Relaxed structures: Mg2Cd3S5

In Mg2Cd3S5, every S atom was replaced by Se or Te. Each began in the structure of Mg2Cd3S5, and the atoms and the lattice relaxed within its symmetry.

Mg2Cd3S5 (R-3m), relaxed in optB88-vdW (VASP):
{"group": "R-3m", "cell": {"a": 3.801, "c": 46.786}, "sites": [["Cd", "3b", 0, 0, 0.5], ["Cd", "6c", 0, 0, 0.0976], ["Mg", "6c", 0, 0, 0.3017], ["S", "3a", 0, 0, 0], ["S", "6c", 0, 0, 0.2012], ["S", "6c", 0, 0, 0.3959]]}

Mg2Cd3S5 (R-3m), relaxed in OFR2 (VASP):
{"group": "R-3m", "cell": {"a": 3.758, "c": 46.196}, "sites": [["Cd", "3b", 0, 0, 0.5], ["Cd", "6c", 0, 0, 0.0977], ["Mg", "6c", 0, 0, 0.3017], ["S", "3a", 0, 0, 0], ["S", "6c", 0, 0, 0.2012], ["S", "6c", 0, 0, 0.3962]]}

Mg2Cd3S5 (R-3m), relaxed in r2SCAN+SOC (our DFT code):
{"group": "R-3m", "cell": {"a": 3.786, "c": 46.517}, "sites": [["Cd", "3b", 0, 0, 0.5], ["Cd", "6c", 0, 0, 0.098], ["Mg", "6c", 0, 0, 0.3015], ["S", "3a", 0, 0, 0], ["S", "6c", 0, 0, 0.2011], ["S", "6c", 0, 0, 0.3966]]}

Mg2Cd3S5 (R-3m), relaxed in LDA (CP2K):
{"group": "R-3m", "cell": {"a": 3.749, "c": 45.98}, "sites": [["Cd", "3b", 0, 0, 0.5], ["Cd", "6c", 0, 0, 0.0981], ["Mg", "6c", 0, 0, 0.3012], ["S", "3a", 0, 0, 0], ["S", "6c", 0, 0, 0.201], ["S", "6c", 0, 0, 0.397]]}

Mg2Cd3Se5 (R-3m), relaxed in r2SCAN (our DFT code):
{"group": "R-3m", "cell": {"a": 3.962, "c": 48.606}, "sites": [["Cd", "3b", 0, 0, 0.5], ["Cd", "6c", 0, 0, 0.0983], ["Mg", "6c", 0, 0, 0.3012], ["Se", "3a", 0, 0, 0], ["Se", "6c", 0, 0, 0.2009], ["Se", "6c", 0, 0, 0.3972]]}

Mg2Cd3Se5 (R-3m), relaxed in PBEsol (our DFT code):
{"group": "R-3m", "cell": {"a": 3.933, "c": 48.173}, "sites": [["Cd", "3b", 0, 0, 0.5], ["Cd", "6c", 0, 0, 0.0985], ["Mg", "6c", 0, 0, 0.3011], ["Se", "3a", 0, 0, 0], ["Se", "6c", 0, 0, 0.2008], ["Se", "6c", 0, 0, 0.3976]]}

Mg2Cd3Se5 (R-3m), relaxed in optB88-vdW (VASP):
{"group": "R-3m", "cell": {"a": 3.986, "c": 48.943}, "sites": [["Cd", "3b", 0, 0, 0.5], ["Cd", "6c", 0, 0, 0.098], ["Mg", "6c", 0, 0, 0.3014], ["Se", "3a", 0, 0, 0], ["Se", "6c", 0, 0, 0.201], ["Se", "6c", 0, 0, 0.3966]]}

Mg2Cd3Se5 (R-3m), relaxed in OFR2 (VASP):
{"group": "R-3m", "cell": {"a": 3.929, "c": 48.19}, "sites": [["Cd", "3b", 0, 0, 0.5], ["Cd", "6c", 0, 0, 0.0982], ["Mg", "6c", 0, 0, 0.3014], ["Se", "3a", 0, 0, 0], ["Se", "6c", 0, 0, 0.201], ["Se", "6c", 0, 0, 0.3969]]}

Mg2Cd3Se5 (R-3m), relaxed in r2SCAN+SOC (our DFT code):
{"group": "R-3m", "cell": {"a": 3.962, "c": 48.602}, "sites": [["Cd", "3b", 0, 0, 0.5], ["Cd", "6c", 0, 0, 0.0983], ["Mg", "6c", 0, 0, 0.3012], ["Se", "3a", 0, 0, 0], ["Se", "6c", 0, 0, 0.2009], ["Se", "6c", 0, 0, 0.3972]]}

Mg2Cd3Se5 (R-3m), relaxed in HSE06 (our DFT code):
{"group": "R-3m", "cell": {"a": 3.96, "c": 48.577}, "sites": [["Cd", "3b", 0, 0, 0.5], ["Cd", "6c", 0, 0, 0.0982], ["Mg", "6c", 0, 0, 0.3013], ["Se", "3a", 0, 0, 0], ["Se", "6c", 0, 0, 0.2009], ["Se", "6c", 0, 0, 0.3971]]}

Mg2Cd3Se5 (R-3m), relaxed in LDA (CP2K):
{"group": "R-3m", "cell": {"a": 3.918, "c": 48.008}, "sites": [["Cd", "3b", 0, 0, 0.5], ["Cd", "6c", 0, 0, 0.0987], ["Mg", "6c", 0, 0, 0.3009], ["Se", "3a", 0, 0, 0], ["Se", "6c", 0, 0, 0.2007], ["Se", "6c", 0, 0, 0.3979]]}

Mg2Cd3Te5 (R-3m), unstable to distortion according to a learned potential, relaxed in r2SCAN (our DFT code):
{"group": "R-3m", "cell": {"a": 4.261, "c": 52.401}, "sites": [["Cd", "3b", 0, 0, 0.5], ["Cd", "6c", 0, 0, 0.0989], ["Mg", "6c", 0, 0, 0.3008], ["Te", "3a", 0, 0, 0], ["Te", "6c", 0, 0, 0.2006], ["Te", "6c", 0, 0, 0.3982]]}

Mg2Cd3Te5 (R-3m), unstable to distortion according to a learned potential, relaxed in PBEsol (our DFT code):
{"group": "R-3m", "cell": {"a": 4.208, "c": 51.941}, "sites": [["Cd", "3b", 0, 0, 0.5], ["Cd", "6c", 0, 0, 0.0991], ["Mg", "6c", 0, 0, 0.3007], ["Te", "3a", 0, 0, 0], ["Te", "6c", 0, 0, 0.2005], ["Te", "6c", 0, 0, 0.3986]]}

Mg2Cd3Te5 (R-3m), unstable to distortion according to a learned potential, relaxed in optB88-vdW (VASP):
{"group": "R-3m", "cell": {"a": 4.274, "c": 52.784}, "sites": [["Cd", "3b", 0, 0, 0.5], ["Cd", "6c", 0, 0, 0.0987], ["Mg", "6c", 0, 0, 0.301], ["Te", "3a", 0, 0, 0], ["Te", "6c", 0, 0, 0.2007], ["Te", "6c", 0, 0, 0.3977]]}

Mg2Cd3Te5 (R-3m), unstable to distortion according to a learned potential, relaxed in OFR2 (VASP):
{"group": "R-3m", "cell": {"a": 4.212, "c": 51.875}, "sites": [["Cd", "3b", 0, 0, 0.5], ["Cd", "6c", 0, 0, 0.0989], ["Mg", "6c", 0, 0, 0.3008], ["Te", "3a", 0, 0, 0], ["Te", "6c", 0, 0, 0.2006], ["Te", "6c", 0, 0, 0.3981]]}

Mg2Cd3Te5 (R-3m), unstable to distortion according to a learned potential, relaxed in r2SCAN+SOC (our DFT code):
{"group": "R-3m", "cell": {"a": 4.262, "c": 52.422}, "sites": [["Cd", "3b", 0, 0, 0.5], ["Cd", "6c", 0, 0, 0.099], ["Mg", "6c", 0, 0, 0.3008], ["Te", "3a", 0, 0, 0], ["Te", "6c", 0, 0, 0.2006], ["Te", "6c", 0, 0, 0.3982]]}

Mg2Cd3Te5 (R-3m), unstable to distortion according to a learned potential, relaxed in HSE06 (our DFT code):
{"group": "R-3m", "cell": {"a": 4.253, "c": 52.265}, "sites": [["Cd", "3b", 0, 0, 0.5], ["Cd", "6c", 0, 0, 0.0988], ["Mg", "6c", 0, 0, 0.3009], ["Te", "3a", 0, 0, 0], ["Te", "6c", 0, 0, 0.2006], ["Te", "6c", 0, 0, 0.3981]]}

Mg2Cd3Te5 (R-3m), unstable to distortion according to a learned potential, relaxed in LDA (CP2K):
{"group": "R-3m", "cell": {"a": 4.203, "c": 51.767}, "sites": [["Cd", "3b", 0, 0, 0.5], ["Cd", "6c", 0, 0, 0.0996], ["Mg", "6c", 0, 0, 0.3002], ["Te", "3a", 0, 0, 0], ["Te", "6c", 0, 0, 0.2003], ["Te", "6c", 0, 0, 0.3992]]}

Mg2Cd3Se5 (R-3m), held on the lattice of Mg2Cd3S5, relaxed in r2SCAN (our DFT code):
{"group": "R-3m", "cell": {"a": 3.786, "c": 46.524}, "sites": [["Cd", "3b", 0, 0, 0.5], ["Cd", "6c", 0, 0, 0.0978], ["Mg", "6c", 0, 0, 0.3016], ["Se", "3a", 0, 0, 0], ["Se", "6c", 0, 0, 0.2011], ["Se", "6c", 0, 0, 0.3964]]}

Mg2Cd3Se5 (R-3m), held on the lattice of Mg2Cd3S5, relaxed in PBEsol (our DFT code):
{"group": "R-3m", "cell": {"a": 3.758, "c": 46.095}, "sites": [["Cd", "3b", 0, 0, 0.5], ["Cd", "6c", 0, 0, 0.098], ["Mg", "6c", 0, 0, 0.3015], ["Se", "3a", 0, 0, 0], ["Se", "6c", 0, 0, 0.2011], ["Se", "6c", 0, 0, 0.3967]]}

Mg2Cd3Se5 (R-3m), held on the lattice of Mg2Cd3S5, relaxed in optB88-vdW (VASP):
{"group": "R-3m", "cell": {"a": 3.801, "c": 46.786}, "sites": [["Cd", "3b", 0, 0, 0.5], ["Cd", "6c", 0, 0, 0.0976], ["Mg", "6c", 0, 0, 0.3018], ["Se", "3a", 0, 0, 0], ["Se", "6c", 0, 0, 0.2013], ["Se", "6c", 0, 0, 0.3959]]}

Mg2Cd3Se5 (R-3m), held on the lattice of Mg2Cd3S5, relaxed in OFR2 (VASP):
{"group": "R-3m", "cell": {"a": 3.758, "c": 46.195}, "sites": [["Cd", "3b", 0, 0, 0.5], ["Cd", "6c", 0, 0, 0.0976], ["Mg", "6c", 0, 0, 0.3018], ["Se", "3a", 0, 0, 0], ["Se", "6c", 0, 0, 0.2012], ["Se", "6c", 0, 0, 0.3961]]}

Mg2Cd3Se5 (R-3m), held on the lattice of Mg2Cd3S5, relaxed in r2SCAN+SOC (our DFT code):
{"group": "R-3m", "cell": {"a": 3.786, "c": 46.517}, "sites": [["Cd", "3b", 0, 0, 0.5], ["Cd", "6c", 0, 0, 0.0978], ["Mg", "6c", 0, 0, 0.3016], ["Se", "3a", 0, 0, 0], ["Se", "6c", 0, 0, 0.2011], ["Se", "6c", 0, 0, 0.3964]]}

Mg2Cd3Se5 (R-3m), held on the lattice of Mg2Cd3S5, relaxed in HSE06 (our DFT code):
{"group": "R-3m", "cell": {"a": 3.784, "c": 46.478}, "sites": [["Cd", "3b", 0, 0, 0.5], ["Cd", "6c", 0, 0, 0.0978], ["Mg", "6c", 0, 0, 0.3017], ["Se", "3a", 0, 0, 0], ["Se", "6c", 0, 0, 0.2011], ["Se", "6c", 0, 0, 0.3963]]}

Mg2Cd3Se5 (R-3m), held on the lattice of Mg2Cd3S5, relaxed in LDA (CP2K):
{"group": "R-3m", "cell": {"a": 3.749, "c": 45.98}, "sites": [["Cd", "3b", 0, 0, 0.5], ["Cd", "6c", 0, 0, 0.0982], ["Mg", "6c", 0, 0, 0.3013], ["Se", "3a", 0, 0, 0], ["Se", "6c", 0, 0, 0.2009], ["Se", "6c", 0, 0, 0.397]]}
